Relaxed structures: Pb4SnS4Se

In Pb4SnS4Se, one Sn atom in 5 was replaced by Al, In or Sb. All runs used one cell of 50 atoms, in which the atoms and the lattice relaxed.

Pb4SnS4Se (C2), relaxed in r2SCAN (our DFT code):
{"group": "C2", "cell": {"a": 7.336, "b": 21.168, "c": 4.233, "beta": 125.23}, "sites": [["Pb", "2a", 0, 0.1947, 0], ["Pb", "2a", 0, 0.4046, 0], ["Pb", "2a", 0, 0.6007, 0], ["Pb", "2a", 0, 0.8012, 0], ["S", "2b", 0, 0.0949, 0.5], ["S", "2b", 0, 0.5017, 0.5], ["S", "2b", 0, 0.7005, 0.5], ["S", "2b", 0, 0.9037, 0.5], ["Se", "2b", 0, 0.2991, 0.5], ["Sn", "2a", 0, 0.999, 0]]}

Pb4SnS4Se (started in C2), relaxed in PBEsol (our DFT code) (doubtful: it relaxed to a cell whose proportions differ from the given one's by over 8%):
{"group": "Imm2", "cell": {"a": 4.183, "b": 5.921, "c": 20.915}, "sites": [["Pb", "2a", 0, 0, 0.1983], ["Pb", "2a", 0, 0, 0.3989], ["Pb", "2a", 0, 0, 0.5953], ["Pb", "2a", 0, 0, 0.8055], ["S", "2b", 0, 0.5, 0.4057], ["S", "2b", 0, 0.5, 0.5966], ["S", "2b", 0, 0.5, 0.7995], ["S", "2b", 0, 0.5, 0.9983], ["Se", "2b", 0, 0.5, 0.2012], ["Sn", "2a", 0, 0, 0.0008]]}

Pb4SnS4Se (C2), relaxed in r2SCAN+rVV10 (our DFT code):
{"group": "C2", "cell": {"a": 7.295, "b": 21.049, "c": 4.21, "beta": 125.23}, "sites": [["Pb", "2a", 0, 0.1948, 0], ["Pb", "2a", 0, 0.4046, 0], ["Pb", "2a", 0, 0.601, 0], ["Pb", "2a", 0, 0.8016, 0], ["S", "2b", 0, 0.0945, 0.5], ["S", "2b", 0, 0.5017, 0.5], ["S", "2b", 0, 0.7004, 0.5], ["S", "2b", 0, 0.9034, 0.5], ["Se", "2b", 0, 0.2988, 0.5], ["Sn", "2a", 0, 0.9992, 0]]}

Pb4SnS4Se (C2), relaxed in HSE06 (our DFT code):
{"group": "C2", "cell": {"a": 7.332, "b": 21.131, "c": 4.228, "beta": 125.18}, "sites": [["Pb", "2a", 0, 0.1948, 0], ["Pb", "2a", 0, 0.4046, 0], ["Pb", "2a", 0, 0.6006, 0], ["Pb", "2a", 0, 0.8011, 0], ["S", "2b", 0, 0.095, 0.5], ["S", "2b", 0, 0.5017, 0.5], ["S", "2b", 0, 0.7004, 0.5], ["S", "2b", 0, 0.9035, 0.5], ["Se", "2b", 0, 0.2991, 0.5], ["Sn", "2a", 0, 0.999, 0]]}

Pb4SnS4Se (C2), relaxed in optB88-vdW (CP2K):
{"group": "C2", "cell": {"a": 7.43, "b": 21.445, "c": 4.289, "beta": 125.24}, "sites": [["Pb", "2a", 0, 0.1948, 0], ["Pb", "2a", 0, 0.4042, 0], ["Pb", "2a", 0, 0.6005, 0], ["Pb", "2a", 0, 0.8005, 0], ["S", "2b", 0, 0.0962, 0.5], ["S", "2b", 0, 0.5019, 0.5], ["S", "2b", 0, 0.7004, 0.5], ["S", "2b", 0, 0.9032, 0.5], ["Se", "2b", 0, 0.2997, 0.5], ["Sn", "2a", 0, 0.9987, 0]]}

Al substituting for Sn in Pb4SnS4Se (C2), 1 in 5, relaxed in r2SCAN (our DFT code) (doubtful: the cells may differ in a second way, such as a distortion that only some of them made, so their differences needn't come from the stated change):
50
Lattice="-8.3944 6.0214 0 -6.2767 -2.9839 -10.6873 -6.2767 -2.9839 10.6873" pbc="T T T"
Se -10.474 0.027 -6.547
Pb -6.277 -2.984 -6.317
Se -14.692 0.031 -6.315
Se -6.256 0.023 -6.315
S -8.312 -2.997 -4.267
S -12.636 3.051 -4.267
Pb -16.712 0.022 -4.171
Pb -4.236 0.032 -4.171
Pb -8.387 -0.021 -4.143
Pb -12.561 0.075 -4.143
Pb -6.277 -2.984 -2.166
Pb -14.632 -2.887 -2.166
S -14.611 0.041 -2.168
S -6.337 0.013 -2.168
Pb -6.316 2.941 -2.166
Pb -10.527 -3.044 -2.104
Pb -10.42 3.098 -2.104
S -10.474 0.027 -1.932
S -19.088 0.021 -1.771
S -1.859 0.033 -1.771
S -12.509 -3.538 -0.054
S -8.439 3.592 -0.054
S -8.427 -2.734 -0.017
Sn -17.085 -0.068 0.009
Sn -8.453 -0.094 0.018
Al 0 0 0.002
Sn -12.495 0.148 0.018
Sn -3.863 0.121 0.009
S -12.521 2.787 -0.017
S -19.126 0.008 1.738
S -1.822 0.046 1.738
Pb -10.533 -3.05 2.001
Pb -14.609 -2.872 2.036
S -10.474 0.027 1.997
Pb -6.339 2.926 2.036
Pb -10.414 3.104 2.001
Pb -6.277 -2.984 2.063
S -6.315 -0.002 2.227
S -14.633 0.055 2.227
Pb -8.373 -0.003 4.205
Pb -12.575 0.057 4.205
Se -8.359 -2.995 4.292
Pb -16.67 0.027 4.287
Pb -4.278 0.026 4.287
Se -12.589 3.049 4.292
S -14.708 0.034 6.341
S -6.24 0.019 6.341
Pb -6.277 -2.984 6.43
S -10.474 0.027 6.549
S -10.474 0.027 10.651

Al substituting for Sn in Pb4SnS4Se (C2), 1 in 5, relaxed in PBEsol (our DFT code) (doubtful: it relaxed to a cell whose proportions differ from the given one's by over 8%):
50
Lattice="-8.2922 5.9183 0 -6.215 -2.9534 -10.4685 -6.215 -2.9534 10.4685" pbc="T T T"
Al -6.215 -2.953 -10.461
Pb -6.215 -2.953 -6.337
Se -10.361 0.006 -6.291
Se -14.547 0.004 -6.192
Se -6.175 0.007 -6.192
S -8.295 -2.968 -4.2
S -12.428 2.98 -4.2
Pb -16.583 0.006 -4.061
Pb -4.139 0.005 -4.061
Pb -12.418 0.027 -4.049
Pb -8.304 -0.015 -4.049
Pb -10.39 -2.984 -2.093
Pb -6.215 -2.953 -2.14
Pb -10.332 2.996 -2.093
S -14.523 0.006 -1.976
S -10.361 0.006 -1.955
S -6.199 0.006 -1.976
S -18.883 0.003 -1.766
S -1.839 0.009 -1.766
S -12.434 -3.469 -0.05
S -8.292 -2.793 -0.034
Sn -8.287 -0.097 0.026
Sn -16.643 -0.045 0.023
Sn -12.435 0.109 0.026
Sn -4.079 0.057 0.023
S -12.43 2.805 -0.034
S -8.289 3.481 -0.05
S -18.914 -0.002 1.76
S -1.808 0.013 1.76
Pb -14.452 -2.966 1.994
Pb -10.401 -2.991 1.981
Pb -6.215 -2.953 2.033
S -14.529 0.01 2.017
S -10.361 0.006 2.002
S -6.193 0.001 2.017
Pb -10.321 3.002 1.981
Pb -6.27 2.978 1.994
Pb -12.416 0.016 4.136
Pb -8.306 -0.005 4.136
Se -8.305 -2.963 4.203
Pb -16.55 0.007 4.189
Pb -4.173 0.005 4.189
Se -12.417 2.975 4.203
S -14.55 0.003 6.212
S -6.172 0.009 6.212
S -10.361 0.006 6.287
Pb -6.215 -2.953 6.407
Pb -12.468 0.029 8.362
Pb -8.254 -0.017 8.362
S -10.361 0.006 10.433

Al substituting for Sn in Pb4SnS4Se (C2), 1 in 5, relaxed in r2SCAN+rVV10 (our DFT code) (doubtful: the cells may differ in a second way, such as a distortion that only some of them made, so their differences needn't come from the stated change):
50
Lattice="-8.3305 5.9635 0 -6.2422 -2.9738 -10.5606 -6.2422 -2.9738 10.5606" pbc="T T T"
Al -6.242 -2.974 -10.552
Se -10.407 0.008 -6.391
Pb -6.242 -2.974 -6.337
Se -14.616 0.008 -6.244
Se -6.199 0.008 -6.244
S -8.306 -2.987 -4.234
S -12.509 3.003 -4.234
Pb -16.643 0.002 -4.101
Pb -12.474 0.033 -4.087
Pb -8.341 -0.018 -4.087
Pb -4.172 0.014 -4.101
Pb -14.526 -2.953 -2.134
Pb -10.439 -3.006 -2.102
Pb -6.242 -2.974 -2.145
Pb -10.376 3.022 -2.102
Pb -6.289 2.969 -2.134
S -14.561 0.01 -2.042
S -10.407 0.008 -1.966
S -6.254 0.006 -2.042
S -18.957 -0.004 -1.773
S -1.858 0.02 -1.773
S -12.466 -3.527 -0.052
S -8.349 3.542 -0.052
S -8.341 -2.726 -0.027
Sn -16.832 -0.08 0.022
Sn -8.327 -0.073 0.022
Sn -12.488 0.089 0.022
Sn -3.983 0.096 0.022
S -12.474 2.742 -0.027
S -18.991 -0.011 1.757
S -1.824 0.027 1.757
Pb -10.45 -3.008 1.994
Pb -6.242 -2.974 2.043
Pb -14.507 -2.943 2.017
S -10.407 0.008 2.023
Pb -10.365 3.024 1.994
Pb -6.308 2.959 2.017
S -14.578 0.02 2.086
S -6.237 -0.004 2.086
Se -8.33 -2.983 4.244
Pb -16.615 0.005 4.221
Pb -12.48 0.023 4.163
Pb -8.335 -0.007 4.163
Pb -4.2 0.01 4.221
Se -12.485 2.999 4.244
S -14.63 0.008 6.263
S -6.185 0.008 6.263
Pb -6.242 -2.974 6.426
S -10.407 0.008 6.386
S -10.407 0.008 10.524

Al substituting for Sn in Pb4SnS4Se (C2), 1 in 5, relaxed in HSE06 (our DFT code) (doubtful: the cells may differ in a second way, such as a distortion that only some of them made, so their differences needn't come from the stated change):
50
Lattice="-8.3975 6.0111 0 -6.2858 -2.9883 -10.6754 -6.2858 -2.9883 10.6754" pbc="T T T"
Se -10.485 0.017 -6.554
Pb -6.286 -2.988 -6.283
Se -14.698 0.017 -6.308
Se -6.271 0.017 -6.308
S -8.311 -3.005 -4.251
S -12.658 3.039 -4.251
Pb -16.714 0.007 -4.174
Pb -4.255 0.027 -4.174
Pb -8.384 -0.033 -4.14
Pb -12.586 0.067 -4.14
Pb -6.286 -2.988 -2.171
Pb -14.662 -2.895 -2.159
S -14.63 0.027 -2.199
S -6.339 0.007 -2.199
Pb -6.307 2.929 -2.159
Pb -10.552 -3.068 -2.087
Pb -10.417 3.103 -2.087
S -10.485 0.017 -1.91
S -19.121 0.005 -1.768
S -1.848 0.03 -1.768
S -12.524 -3.543 -0.057
S -8.445 3.577 -0.057
S -8.46 -2.768 -0.014
Sn -17.119 -0.071 0.009
Sn -8.497 -0.126 0.022
Sn -3.85 0.105 0.009
Sn -12.473 0.16 0.022
S -12.509 2.802 -0.014
S -19.155 -0.012 1.72
S -1.814 0.046 1.72
Pb -10.556 -3.076 1.992
Pb -14.638 -2.882 2.032
S -10.485 0.017 1.971
Pb -6.331 2.917 2.032
Pb -10.413 3.11 1.992
Pb -6.286 -2.988 2.072
S -14.658 0.042 2.249
S -6.311 -0.008 2.249
Pb -12.6 0.049 4.211
Pb -8.369 -0.014 4.211
Se -8.366 -3.003 4.274
Pb -16.662 0.01 4.293
Pb -4.307 0.024 4.293
Se -12.603 3.037 4.274
S -14.709 0.021 6.333
S -6.26 0.013 6.333
Pb -6.286 -2.988 6.408
S -10.485 0.017 6.551
S -10.485 0.017 10.64
Al -6.286 -2.988 10.668

Al substituting for Sn in Pb4SnS4Se (C2), 1 in 5, relaxed in optB88-vdW (CP2K) (doubtful: the cells may differ in a second way, such as a distortion that only some of them made, so their differences needn't come from the stated change):
50
Lattice="-8.5031 6.0608 0 -6.3778 -3.0311 -10.7311 -6.3778 -3.0311 10.7311" pbc="T T T"
Al -6.378 -3.031 -10.723
Pb -6.378 -3.031 -6.454
Se -10.629 -0.001 -6.485
Se -14.925 -0.004 -6.361
Se -6.333 0.003 -6.361
S -8.495 -3.047 -4.304
S -12.764 3.045 -4.304
Pb -16.985 -0.009 -4.189
Pb -12.742 0.024 -4.152
Pb -8.517 -0.025 -4.152
Pb -4.273 0.007 -4.189
Pb -14.852 -3.041 -2.153
Pb -6.378 -3.031 -2.187
Pb -6.407 3.039 -2.153
Pb -10.671 -3.077 -2.13
S -14.882 -0.008 -2.077
S -6.376 0.006 -2.077
Pb -10.588 3.075 -2.13
S -10.629 -0.001 -2.028
S -19.4 -0.012 -1.796
S -1.859 0.011 -1.796
S -12.747 -3.604 -0.053
S -8.511 3.602 -0.053
S -8.512 -2.849 -0.031
Sn -17.144 -0.067 0.027
Sn -8.505 -0.117 0.028
Sn -12.754 0.115 0.028
Sn -4.114 0.065 0.027
S -12.747 2.847 -0.031
S -19.434 -0.018 1.764
S -1.824 0.016 1.764
Pb -10.678 -3.081 2.03
Pb -14.834 -3.034 2.046
Pb -6.424 3.032 2.046
Pb -10.58 3.08 2.03
Pb -6.378 -3.031 2.088
S -14.896 -0.002 2.106
S -10.629 -0.001 2.068
S -6.362 0.001 2.106
Pb -12.742 0.014 4.244
Pb -8.517 -0.015 4.244
Se -8.516 -3.044 4.304
Pb -16.952 -0.008 4.323
Pb -4.307 0.007 4.323
Se -12.743 3.042 4.304
S -14.934 -0.004 6.379
S -6.324 0.002 6.379
Pb -6.378 -3.031 6.548
S -10.629 -0.001 6.474
S -10.629 -0.001 10.693

In substituting for Sn in Pb4SnS4Se (C2), 1 in 5, relaxed in r2SCAN (our DFT code) (doubtful: the cells may differ in a second way, such as a distortion that only some of them made, so their differences needn't come from the stated change):
50
Lattice="-8.4702 5.9699 0 -6.3813 -3.0253 -10.5339 -6.3813 -3.0253 10.5339" pbc="T T T"
Pb -6.381 -3.025 -6.341
Se -14.893 -0.06 -6.262
Se -10.616 -0.04 -6.324
Se -6.34 -0.02 -6.262
Pb -10.588 2.963 -6.3
S -12.708 -3.036 -4.257
S -8.525 2.955 -4.257
S -8.499 -3.053 -4.212
S -12.734 2.973 -4.212
Pb -16.976 -0.051 -4.081
Pb -12.732 -0.05 -4.075
Pb -8.501 -0.031 -4.075
Pb -4.257 -0.03 -4.081
Pb -10.64 -3.081 -2.106
Pb -6.381 -3.025 -2.136
Pb -10.593 3 -2.106
S -14.864 -0.061 -2.008
S -10.616 -0.04 -1.978
S -6.369 -0.02 -2.008
S -12.777 -3.444 -0.075
S -8.456 3.364 -0.075
S -8.506 -2.794 -0.03
Sn -8.522 -0.137 0.015
In 0 0 0.002
Sn -12.71 0.056 0.015
S -12.727 2.713 -0.03
Sn -16.926 -0.184 0.076
Sn -4.307 0.103 0.076
S -19.241 -0.097 1.897
S -1.991 0.016 1.897
Pb -14.833 -3.094 2.046
Pb -10.64 -3.06 2.017
Pb -6.381 -3.025 2.05
S -14.963 -0.056 1.998
S -10.616 -0.04 2.04
S -6.27 -0.024 1.998
Pb -10.593 2.98 2.017
Pb -6.399 3.013 2.046
Se -8.548 -3.042 4.191
Pb -12.699 -0.041 4.202
Pb -8.534 -0.04 4.202
Pb -4.264 -0.019 4.234
Se -12.685 2.961 4.191
S -10.616 -0.04 6.253
Pb -6.381 -3.025 6.443
Pb -8.448 -0.076 8.412
Pb -12.785 -0.005 8.412
S -8.349 -3.017 8.562
S -12.884 2.936 8.562
S -10.616 -0.04 10.505

In substituting for Sn in Pb4SnS4Se (C2), 1 in 5, relaxed in PBEsol (our DFT code) (doubtful: it relaxed to a cell whose proportions differ from the given one's by over 8%):
50
Lattice="-8.3652 5.8905 0 -6.2985 -2.98 -10.3971 -6.2985 -2.98 10.3971" pbc="T T T"
In -6.299 -2.98 -10.376
Pb -6.299 -2.98 -6.261
Se -14.703 -0.053 -6.177
Se -10.481 -0.035 -6.225
Se -6.259 -0.017 -6.177
S -8.402 -3 -4.174
S -12.56 2.931 -4.174
Pb -16.776 -0.056 -4.031
Pb -12.57 -0.034 -4.029
Pb -8.393 -0.035 -4.029
Pb -4.186 -0.014 -4.031
Pb -10.503 -3.005 -2.092
Pb -6.299 -2.98 -2.116
Pb -10.459 2.935 -2.092
S -14.687 -0.048 -1.965
S -10.481 -0.035 -1.952
S -6.275 -0.021 -1.965
S -18.97 -0.074 -1.88
S -1.993 0.004 -1.88
S -12.598 -3.308 -0.046
S -8.393 -2.833 -0.038
Sn -16.782 -0.11 0.023
Sn -8.39 -0.104 0.025
Sn -12.572 0.034 0.025
Sn -4.18 0.041 0.023
S -12.569 2.764 -0.038
S -8.364 3.239 -0.046
S -18.983 -0.077 1.895
S -1.979 0.008 1.895
Pb -14.657 -3.007 2
Pb -10.508 -3.006 1.98
Pb -6.299 -2.98 2.01
S -14.693 -0.044 2.001
S -10.481 -0.035 1.991
S -6.269 -0.025 2.001
Pb -10.454 2.937 1.98
Pb -6.305 2.937 2
Pb -16.767 -0.056 4.141
Pb -12.57 -0.037 4.12
Pb -8.392 -0.033 4.12
Pb -4.195 -0.014 4.141
Se -8.409 -2.996 4.176
Se -12.554 2.927 4.176
S -14.709 -0.055 6.183
S -10.481 -0.035 6.223
S -6.254 -0.015 6.183
Pb -6.299 -2.98 6.346
Pb -12.597 -0.037 8.286
Pb -8.365 -0.032 8.286
S -10.481 -0.035 10.357

In substituting for Sn in Pb4SnS4Se (C2), 1 in 5, relaxed in r2SCAN+rVV10 (our DFT code) (doubtful: the cells may differ in a second way, such as a distortion that only some of them made, so their differences needn't come from the stated change):
50
Lattice="-8.4165 5.9295 0 -6.3418 -3.0062 -10.4672 -6.3418 -3.0062 10.4672" pbc="T T T"
In -6.342 -3.006 -10.453
Pb -6.342 -3.006 -6.304
Se -10.55 -0.041 -6.269
Se -14.802 -0.062 -6.218
Se -6.298 -0.021 -6.218
S -8.456 -3.029 -4.191
S -12.644 2.946 -4.191
S -8.47 2.94 -4.238
Pb -16.881 -0.063 -4.062
Pb -12.652 -0.044 -4.057
Pb -8.448 -0.039 -4.057
Pb -4.219 -0.02 -4.062
Pb -10.574 -3.044 -2.102
Pb -6.342 -3.006 -2.129
Pb -10.526 2.961 -2.102
S -14.787 -0.059 -1.981
S -10.55 -0.041 -1.968
S -6.313 -0.024 -1.981
S -19.115 -0.091 -1.91
S -1.985 0.008 -1.91
S -12.689 -3.396 -0.054
S -8.411 3.313 -0.054
S -8.451 -2.804 -0.032
Sn -16.867 -0.156 0.038
Sn -8.454 -0.123 0.019
Sn -12.646 0.04 0.019
Sn -4.233 0.073 0.038
S -12.649 2.721 -0.032
S -19.12 -0.096 1.901
S -1.98 0.013 1.901
Pb -14.745 -3.051 2.021
Pb -10.578 -3.04 1.995
Pb -6.342 -3.006 2.029
S -14.819 -0.054 2.007
S -10.55 -0.041 2.018
S -6.281 -0.029 2.007
Pb -10.522 2.957 1.995
Pb -6.355 2.968 2.021
Se -8.475 -3.022 4.191
Pb -16.869 -0.065 4.181
Pb -12.643 -0.044 4.152
Pb -8.457 -0.039 4.152
Pb -4.231 -0.018 4.181
Se -12.625 2.939 4.191
S -10.55 -0.041 6.249
S -6.288 -0.017 6.229
Pb -6.342 -3.006 6.391
Pb -8.408 -0.052 8.342
Pb -12.692 -0.031 8.342
S -10.55 -0.041 10.432

In substituting for Sn in Pb4SnS4Se (C2), 1 in 5, relaxed in HSE06 (our DFT code) (doubtful: the cells may differ in a second way, such as a distortion that only some of them made, so their differences needn't come from the stated change):
50
Lattice="-8.4373 5.9851 0 -6.3411 -3.0111 -10.5553 -6.3411 -3.0111 10.5553" pbc="T T T"
In -6.341 -3.011 -10.55
Pb -6.341 -3.011 -6.362
Se -14.81 -0.03 -6.277
Se -10.56 -0.019 -6.341
Se -6.309 -0.007 -6.277
S -12.634 -3.009 -4.259
S -8.485 2.971 -4.259
S -8.447 -3.037 -4.221
S -12.672 3 -4.221
Pb -16.883 -0.012 -4.098
Pb -12.662 -0.026 -4.087
Pb -8.457 -0.011 -4.087
Pb -4.236 -0.025 -4.098
Pb -10.575 -3.057 -2.115
Pb -6.341 -3.011 -2.144
Pb -10.544 3.02 -2.115
S -14.781 -0.027 -2.013
S -10.56 -0.019 -1.989
S -6.339 -0.01 -2.013
S -12.698 -3.425 -0.074
S -8.422 3.388 -0.074
S -8.456 -2.783 -0.027
Sn -8.465 -0.126 0.007
Sn -12.654 0.088 0.007
S -12.664 2.745 -0.027
Sn -16.835 -0.143 0.076
Sn -4.285 0.106 0.076
S -19.135 -0.056 1.903
S -1.985 0.019 1.903
Pb -14.751 -3.069 2.046
Pb -10.576 -3.032 2.025
S -14.879 -0.023 2.003
S -6.24 -0.014 2.003
Pb -10.544 2.995 2.025
Pb -6.369 3.031 2.046
Pb -6.341 -3.011 2.055
S -10.56 -0.019 2.054
Se -8.493 -3.024 4.203
Pb -16.872 -0.027 4.245
Pb -12.625 -0.016 4.21
Pb -8.495 -0.021 4.21
Pb -4.248 -0.01 4.245
Se -12.626 2.987 4.203
S -10.56 -0.019 6.27
Pb -6.341 -3.011 6.465
Pb -8.403 -0.066 8.433
Pb -12.716 0.029 8.433
S -8.305 -2.998 8.582
S -12.814 2.961 8.582
S -10.56 -0.019 10.528

Sb substituting for Sn in Pb4SnS4Se (C2), 1 in 5, relaxed in r2SCAN (our DFT code) (doubtful: the cells may differ in a second way, such as a distortion that only some of them made, so their differences needn't come from the stated change):
50
Lattice="-8.5305 5.9735 0 -6.4254 -3.0262 -10.5677 -6.4254 -3.0262 10.5677" pbc="T T T"
Sb -6.425 -3.026 -10.33
S -8.315 -3.017 -8.609
S -13.066 2.938 -8.609
Pb -6.425 -3.026 -6.303
Se -10.691 -0.04 -6.285
Pb -10.626 2.968 -6.278
S -8.64 -3.027 -4.234
S -12.741 2.948 -4.234
Pb -17.102 -0.078 -4.132
Pb -8.59 -0.051 -4.115
Pb -12.792 -0.029 -4.115
Pb -4.279 -0.001 -4.132
Pb -10.698 -3.007 -2.103
Pb -6.425 -3.026 -2.112
S -10.691 -0.04 -2.129
Pb -10.684 2.928 -2.103
S -19.081 -0.086 -2.006
S -15.075 -0.054 -1.983
S -6.306 -0.025 -1.983
S -2.301 0.007 -2.006
Sn -17.098 -0.172 -0.168
Sn -4.283 0.093 -0.168
S -8.542 -2.851 -0.068
S -12.839 2.772 -0.068
S -12.829 -3.249 0.038
S -8.552 3.17 0.038
Sn -8.534 -0.121 0.091
Sn -12.847 0.042 0.091
Pb -14.929 -2.99 2.033
Pb -10.726 -3.041 2.018
Pb -6.425 -3.026 2.044
S -10.691 -0.04 2.002
Pb -6.453 2.911 2.033
Pb -10.655 2.962 2.018
S -14.794 -0.042 2.078
S -6.587 -0.037 2.078
Se -12.845 -3.048 4.187
Pb -12.821 -0.055 4.202
Pb -8.56 -0.024 4.202
Se -8.536 2.969 4.187
Se -8.515 -3.042 4.269
Pb -4.33 -0.021 4.289
Se -12.867 2.963 4.269
S -15.024 -0.048 6.261
S -6.358 -0.031 6.261
Pb -6.425 -3.026 6.42
S -10.691 -0.04 6.439
Pb -8.55 -0.066 8.427
Pb -12.832 -0.013 8.427
S -10.691 -0.04 10.44

Sb substituting for Sn in Pb4SnS4Se (C2), 1 in 5, relaxed in PBEsol (our DFT code) (doubtful: it relaxed to a cell whose proportions differ from the given one's by over 8%):
50
Lattice="-8.4141 5.9489 0 -6.2846 -2.938 -10.4143 -6.2846 -2.938 10.4143" pbc="T T T"
Sb -6.285 -2.938 -10.387
Pb -6.285 -2.938 -6.265
Se -14.704 0.048 -6.201
Se -10.492 0.036 -6.224
Se -6.279 0.024 -6.201
S -8.392 -2.935 -4.177
S -12.592 3.008 -4.177
Pb -4.195 0.014 -4.051
Pb -16.789 0.059 -4.051
Pb -12.583 0.047 -4.045
Pb -8.4 0.026 -4.045
Pb -10.486 -2.918 -2.103
Pb -6.285 -2.938 -2.112
Pb -10.498 2.991 -2.103
S -10.492 0.036 -1.961
S -6.279 0.022 -1.957
S -14.704 0.051 -1.957
S -2.042 0.012 -1.914
S -18.941 0.061 -1.914
S -12.582 -3.074 -0.037
S -8.383 -2.833 -0.038
Sn -16.77 0.025 0.012
Sn -8.393 -0.032 0.02
Sn -4.214 0.048 0.012
Sn -12.59 0.105 0.02
S -12.601 2.906 -0.038
S -8.401 3.147 -0.037
S -2.008 0.012 1.937
S -18.975 0.06 1.937
Pb -14.663 -2.899 1.997
Pb -10.49 -2.917 1.989
Pb -6.285 -2.938 2
S -10.492 0.036 2.001
S -6.287 0.02 2.002
S -14.696 0.052 2.002
Pb -10.493 2.99 1.989
Pb -6.32 2.972 1.997
Pb -12.584 0.045 4.129
Pb -8.4 0.028 4.129
Se -8.389 -2.935 4.186
Pb -4.208 0.014 4.153
Pb -16.776 0.059 4.153
Se -12.595 3.008 4.186
S -14.713 0.049 6.204
S -10.492 0.036 6.238
S -6.271 0.024 6.204
Pb -6.285 -2.938 6.354
Pb -12.599 0.043 8.301
Pb -8.384 0.03 8.301
S -10.492 0.036 10.372

Sb substituting for Sn in Pb4SnS4Se (C2), 1 in 5, relaxed in r2SCAN+rVV10 (our DFT code) (doubtful: the cells may differ in a second way, such as a distortion that only some of them made, so their differences needn't come from the stated change):
50
Lattice="-8.4577 5.9339 0 -6.3695 -3.0047 -10.4859 -6.3695 -3.0047 10.4859" pbc="T T T"
Sb -6.369 -3.005 -10.308
S -8.287 -3 -8.552
S -12.91 2.925 -8.552
Pb -6.369 -3.005 -6.258
Se -6.367 -0.02 -6.297
Se -10.598 -0.038 -6.244
S -8.532 -3.007 -4.2
S -12.664 2.931 -4.2
Pb -16.956 -0.071 -4.095
Pb -12.701 -0.032 -4.078
Pb -8.495 -0.043 -4.078
Pb -4.241 -0.005 -4.095
Pb -10.613 -3.007 -2.097
Pb -6.369 -3.005 -2.119
Pb -10.584 2.931 -2.097
S -18.979 -0.077 -1.973
S -14.911 -0.052 -1.963
S -10.598 -0.038 -2.036
S -6.285 -0.024 -1.963
S -2.218 0.002 -1.973
S -8.482 -2.862 -0.054
Sn -16.949 -0.131 -0.101
Sn -4.248 0.055 -0.101
S -12.715 2.787 -0.054
S -12.723 -3.208 0.009
S -8.473 3.133 0.009
Sn -8.478 -0.107 0.051
Sn -12.718 0.032 0.051
Pb -14.821 -2.98 2.016
Pb -10.62 -3.014 2.009
Pb -6.369 -3.005 2.02
S -10.598 -0.038 1.996
Pb -10.577 2.938 2.009
Pb -6.376 2.905 2.016
S -14.746 -0.045 2.054
S -6.45 -0.03 2.054
Se -8.459 -3.019 4.231
Pb -16.913 -0.055 4.205
Pb -12.711 -0.049 4.166
Pb -8.485 -0.027 4.166
Pb -4.283 -0.021 4.205
Se -12.738 2.943 4.231
Se -8.46 2.949 4.189
S -14.888 -0.047 6.216
S -6.308 -0.028 6.216
S -10.598 -0.038 6.348
Pb -6.369 -3.005 6.402
Pb -8.467 -0.054 8.362
Pb -12.73 -0.021 8.362
S -10.598 -0.038 10.386

Sb substituting for Sn in Pb4SnS4Se (C2), 1 in 5, relaxed in HSE06 (our DFT code) (doubtful: the cells may differ in a second way, such as a distortion that only some of them made, so their differences needn't come from the stated change):
50
Lattice="-8.5003 5.985 0 -6.391 -3.0155 -10.6036 -6.391 -3.0155 10.6036" pbc="T T T"
Sb -6.391 -3.015 -10.352
S -8.261 -3.007 -8.646
S -13.021 2.961 -8.646
Pb -10.704 -3.031 -6.272
Pb -6.391 -3.015 -6.334
Se -10.641 -0.023 -6.302
Pb -10.578 2.985 -6.272
S -8.601 -3.013 -4.246
S -12.682 2.967 -4.246
Pb -17.026 -0.053 -4.139
Pb -12.723 -0.008 -4.138
Pb -8.559 -0.038 -4.138
Pb -4.257 0.007 -4.139
S -10.641 -0.023 -2.153
Pb -10.636 -2.985 -2.113
Pb -6.391 -3.015 -2.104
Pb -10.647 2.939 -2.113
S -18.984 -0.058 -2.02
S -15.005 -0.028 -1.99
S -6.277 -0.017 -1.99
S -2.298 0.012 -2.02
Sn -17.015 -0.138 -0.181
Sn -4.268 0.092 -0.181
S -8.495 -2.843 -0.068
S -12.787 2.797 -0.068
S -12.765 -3.234 0.05
Sn -8.489 -0.11 0.097
Sn -12.793 0.065 0.097
S -8.518 3.188 0.05
Pb -14.843 -2.965 2.039
Pb -10.682 -3.019 2.027
S -10.641 -0.023 2.013
Pb -6.44 2.919 2.039
Pb -10.601 2.973 2.027
Pb -6.391 -3.015 2.055
S -14.719 -0.019 2.079
S -6.564 -0.027 2.079
Se -12.781 -3.028 4.193
Pb -12.768 -0.035 4.21
Pb -8.514 -0.011 4.21
Se -8.502 2.982 4.193
Se -8.47 -3.027 4.286
Se -12.812 2.981 4.286
S -14.958 -0.024 6.282
S -6.325 -0.022 6.282
Pb -6.391 -3.015 6.426
S -10.641 -0.023 6.466
Pb -8.528 -0.06 8.46
Pb -12.754 0.014 8.46
S -10.641 -0.023 10.466
